Relaxed structures: AgCuF6

In AgCuF6, a fraction x of the Ag atoms was replaced by Au. Every composition used one cell of 16 atoms with 2 of these sites, and the atoms and the lattice relaxed.

AgCuF6 (C2), relaxed in r2SCAN (VASP) (doubtful: two programs disagree under PBEsol):
{"group": "C2", "cell": {"a": 4.863, "b": 8.42, "c": 4.693, "beta": 90.0}, "sites": [["Ag", "2a", 0, 0, 0], ["Cu", "2b", 0, 0.6667, 0.5], ["F", "4c", 0.1489, 0.8253, 0.2631], ["F", "4c", 0.1636, 0.5128, 0.2632], ["F", "4c", 0.1876, 0.1618, 0.2631]]}

AgCuF6 (started in C2), relaxed in PBEsol (Quantum ESPRESSO) (doubtful: two programs disagree under PBEsol):
{"group": "P312", "cell": {"a": 4.881, "c": 4.683}, "sites": [["Ag", "1a", 0, 0, 0], ["Cu", "1f", "2/3", "1/3", 0.5], ["F", "6l", 0.3501, 0.0264, 0.7366]]}

AgAuCu2F12 (C2), spin-polarized, relaxed in PBEsol (Quantum ESPRESSO) (doubtful: two programs disagree under PBEsol):
{"group": "C2", "cell": {"a": 10.533, "b": 8.565, "c": 4.88, "beta": 116.22}, "sites": [["Ag", "2b", 0, 0.496, 0.5], ["Au", "2a", 0, 0.0027, 0], ["Cu", "4c", 0.2496, 0.6659, 0.2441], ["F", "4c", 0.1195, 0.0036, 0.4434], ["F", "4c", 0.1235, 0.838, 0.9661], ["F", "4c", 0.1261, 0.1656, 0.9515], ["F", "4c", 0.1333, 0.6582, 0.4414], ["F", "4c", 0.1359, 0.3183, 0.4943], ["F", "4c", 0.1369, 0.5178, 0.9725]]}

AuCuF6 (C2), relaxed in r2SCAN (VASP):
{"group": "C2", "cell": {"a": 4.89, "b": 8.467, "c": 4.763, "beta": 90.0}, "sites": [["Au", "2a", 0, 0, 0], ["Cu", "2b", 0, 0.6667, 0.5], ["F", "4c", 0.1509, 0.831, 0.2549], ["F", "4c", 0.1714, 0.5091, 0.2549], ["F", "4c", 0.1783, 0.1599, 0.2549]]}

AuCuF6 (C2), relaxed in PBEsol (Quantum ESPRESSO):
{"group": "C2", "cell": {"a": 4.907, "b": 8.502, "c": 4.742, "beta": 90.01}, "sites": [["Au", "2a", 0, 0, 0], ["Cu", "2b", 0, 0.3333, 0.5], ["F", "4c", 0.15, 0.1692, 0.7446], ["F", "4c", 0.1713, 0.4905, 0.7448], ["F", "4c", 0.179, 0.8404, 0.7445]]}
